Relaxed structures: LuAlO3

In LuAlO3, every Lu atom was replaced by Sc, Y, In or Bi. Each began in the structure of LuAlO3, and the atoms and the lattice relaxed within its symmetry.

InAlO3 (Imma), relaxed in r2SCAN (VASP):
{"group": "Imma", "cell": {"a": 5.248, "b": 7.493, "c": 5.061}, "sites": [["Al", "4b", 0, 0, 0.5], ["In", "4e", 0, 0.25, 0.9717], ["O", "4e", 0, 0.25, 0.3771], ["O", "8g", 0.25, 0.065, 0.75]]}

ScAlO3 (Imma), held on the lattice of LuAlO3, relaxed in r2SCAN (VASP):
{"group": "Imma", "cell": {"a": 5.167, "b": 7.409, "c": 5.19}, "sites": [["Al", "4b", 0, 0, 0.5], ["O", "4e", 0, 0.25, 0.3727], ["O", "8g", 0.25, 0.0685, 0.75], ["Sc", "4e", 0, 0.25, 0.9686]]}

ScAlO3 (Imma), held on the lattice of LuAlO3, relaxed in PBEsol (VASP):
{"group": "Imma", "cell": {"a": 5.166, "b": 7.414, "c": 5.185}, "sites": [["Al", "4b", 0, 0, 0.5], ["O", "4e", 0, 0.25, 0.3694], ["O", "8g", 0.25, 0.0704, 0.75], ["Sc", "4e", 0, 0.25, 0.9668]]}
